Crystal record: ErHo7FeCd3 (P63mc)

The starting structure is that of Ho8CoIn3 (P63mc), with the Ho on one of its sites replaced by Er, Co replaced by Fe, and In replaced by Cd.

Method
VASP relaxed the atoms and the lattice in PBE, with PBE PAW potentials (Fe_pv, Cd, Ho_3, Er_3), a 520 eV cutoff, Gaussian smearing of 0.1 eV and 3×3×4 k-points along the computed cell's own vectors. The spins are collinear and spin–orbit coupling is left out, so no moment has an orbital part. An atom's moment is the part within a sphere round it, so the atoms' moments needn't add up to the cell's.

Computing times, on virtual CPUs of a shared Intel Xeon server
Method | k-points | Work | Runs | Total CPU time
PBE (VASP) | 3×3×4 | 1 cell of 24 atoms, relaxed | 5 | 8.2 h
A total includes any relaxation, mostly from another method's geometry, and further runs for band edges, spin states, other properties or references, whose cells and meshes can differ.

The 4f electrons of Ho are frozen in the core, as in Ho³⁺, so no computed moment includes theirs. By Hund's rules the free ion has 10 μB, from spin and orbit together, and a crystal's field can lower that. The 4f electrons of Er are frozen in the core, as in Er³⁺, so no computed moment includes theirs. By Hund's rules the free ion has 9 μB, from spin and orbit together, and a crystal's field can lower that. The PBE formation energy is against the pure elements, each relaxed by the same method, and has no fitted corrections. In a test on known compounds, such values lay typically 0.05 eV per atom from measured enthalpies, and over 0.18 in one case of ten. It doesn't show whether the crystal is stable against other compounds.

Structure
The crystal is hexagonal (P63mc). Its 24-atom cell in fractional coordinates:
a, b, c = 10.204, 10.204, 7.053 Å; α, β, γ = 90°, 90°, 120°
Fe 0.3333 0.6667 0.7811
Fe 0.6667 0.3333 0.2811
Cd 0.67 0.835 0.2568
Cd 0.165 0.835 0.2568
Cd 0.165 0.33 0.2568
Cd 0.33 0.165 0.7568
Cd 0.835 0.165 0.7568
Cd 0.835 0.67 0.7568
Ho 0.0752 0.5376 0.0087
Ho 0.4624 0.5376 0.0087
Ho 0.4624 0.9248 0.0087
Ho 0.9248 0.4624 0.5087
Ho 0.5376 0.4624 0.5087
Ho 0.5376 0.0752 0.5087
Ho 0.3556 0.1778 0.2039
Ho 0.8222 0.1778 0.2039
Ho 0.8222 0.6444 0.2039
Ho 0.6444 0.8222 0.7039
Ho 0.1778 0.8222 0.7039
Ho 0.1778 0.3556 0.7039
Ho 0.3333 0.6667 0.4024
Ho 0.6667 0.3333 0.9024
Er 0 0 0.9872
Er 0 0 0.4872

Spin moments in μB, without the 4f electrons of Ho and Er, in the same order of atoms:
PBE: 0.00 0.00 0.00 0.00 0.00 0.00 0.00 0.00 0.00 0.00 0.00 0.00 0.00 0.00 0.00 0.00 0.00 0.00 0.00 0.00 0.00 0.00 0.00 0.00

Results
Net spin moment of the 24-atom cell, without the 4f electrons of Ho and Er: PBE gives 0.00 μB
Formation energy: PBE gives −0.177 eV/atom
Volume: PBE gives 26.50 Å³ per atom

In PBE the state given has no atom with a moment of 0.1 μB or more, and no gap or one of under 0.1 eV. Its spins started with sizes of 3 μB on Fe. The crystal was first relaxed from a start with parallel spins, and one other pattern of signs was then tried at that geometry. That ended with much the same moments as the first. An order that wasn't tried may lie lower. The relaxation kept the symmetry of the atoms and their starting spins. Any distortions of under 0.02 Å were then averaged out.